Computed properties of Ti6CuPd (Pm-3)

This crystal was built from Ti6PtPd (Pm-3) by replacing Pt by Cu.

Method
r2SCAN: meta-GGA DFT, gave the structure
HSE06: hybrid DFT, relaxed for itself

Computing times, on virtual CPUs of a shared AMD EPYC server
Method | k-points | One run
r2SCAN | 8×8×8 | 51 s on 1 CPU
r2SCAN+SOC | 8×8×8 | 2.1 min on 1 CPU
HSE06 | 7×7×7 | 52 s on 6 CPUs
One run is the wall time to compute the 8-atom cell from scratch, at fixed geometry with those k-points, plus any analysis of its bands, orbitals and charges, which differs between methods.

The resistivity is only the part that phonons cause in a perfect, ordered crystal, by the Boltzmann equation with harmonic phonons and no thermal expansion. In tests, half of 74 compounds measured 1.1 to 2 times r2SCAN's value, or 1.2 to 2.1 times PBEsol's, in part from their defects. A quarter measured more, carbides often several times as much, and a few about a third less than was computed. With a mean free path under about 3 nm a real metal's resistivity begins to saturate. That is left out, and may be why PBEsol puts titanium's and vanadium's about 25% high. Vanadium's is 60% high in r2SCAN, which makes its coupling too strong. HSE06 tends to make a metal's bands too wide and its moments too large, so a GGA is often nearer to measurement.

Structure
The crystal is cubic (Pm-3). Its primitive cell in JSON:
{"lattice_angstrom": [[5.0087, 0.0, 0.0], [0.0, 5.0087, 0.0], [0.0, 0.0, 5.0087]], "species": ["Ti", "Ti", "Ti", "Ti", "Ti", "Ti", "Pd", "Cu"], "fractional": [[0.2524, 0.0, 0.5], [0.7476, 0.0, 0.5], [0.5, 0.2524, 0.0], [0.5, 0.7476, 0.0], [0.0, 0.5, 0.2524], [0.0, 0.5, 0.7476], [0.0, 0.0, 0.0], [0.5, 0.5, 0.5]]}

Properties
Formation energy (eV/atom): r2SCAN gives −0.200, HSE06 gives −0.171
Volume per atom (Å³): r2SCAN gives 15.71, HSE06 gives 15.70
Resistivity from phonons at 300 K (mean over directions), in μΩ cm: r2SCAN gives 78.2

It has no band gap in r2SCAN, and the states at the Fermi level are mainly Ti d. It has none in HSE06 either. The force field EAM disagrees on the volume per atom, giving 17.09 Å³.

Stability
At 0 K, r2SCAN finds no imaginary vibration in a supercell of 64 atoms.